Relaxed structures: SrRuO3

In SrRuO3, every Ru atom was replaced by Sn or Hf. Each began in the structure of SrRuO3, and the atoms and the lattice relaxed within its symmetry.

SrRuO3 (Pm-3m), spin-polarized, unstable to distortion according to a learned potential, relaxed in LAK (VASP) (doubtful):
{"group": "Pm-3m", "cell": {"a": 3.993}, "sites": [["O", "3d", 0, 0, 0.5], ["Ru", "1a", 0, 0, 0], ["Sr", "1b", 0.5, 0.5, 0.5]]}

SrSnO3 (Pm-3m), unstable to distortion according to a learned potential, relaxed in PBEsol (VASP):
{"group": "Pm-3m", "cell": {"a": 4.064}, "sites": [["O", "3d", 0, 0, 0.5], ["Sn", "1a", 0, 0, 0], ["Sr", "1b", 0.5, 0.5, 0.5]]}

SrSnO3 (Pm-3m), unstable to distortion according to a learned potential, relaxed in LAK (VASP):
{"group": "Pm-3m", "cell": {"a": 4.08}, "sites": [["O", "3d", 0, 0, 0.5], ["Sn", "1a", 0, 0, 0], ["Sr", "1b", 0.5, 0.5, 0.5]]}

SrHfO3 (Pm-3m), unstable to distortion according to a learned potential, relaxed in LAK (VASP):
{"group": "Pm-3m", "cell": {"a": 4.129}, "sites": [["Hf", "1a", 0, 0, 0], ["O", "3d", 0, 0, 0.5], ["Sr", "1b", 0.5, 0.5, 0.5]]}

SrSnO3 (Pm-3m), held on the lattice of SrRuO3, relaxed in PBEsol (VASP):
{"group": "Pm-3m", "cell": {"a": 3.912}, "sites": [["O", "3d", 0, 0, 0.5], ["Sn", "1a", 0, 0, 0], ["Sr", "1b", 0.5, 0.5, 0.5]]}

SrSnO3 (Pm-3m), held on the lattice of SrRuO3, relaxed in LAK (VASP):
{"group": "Pm-3m", "cell": {"a": 3.993}, "sites": [["O", "3d", 0, 0, 0.5], ["Sn", "1a", 0, 0, 0], ["Sr", "1b", 0.5, 0.5, 0.5]]}
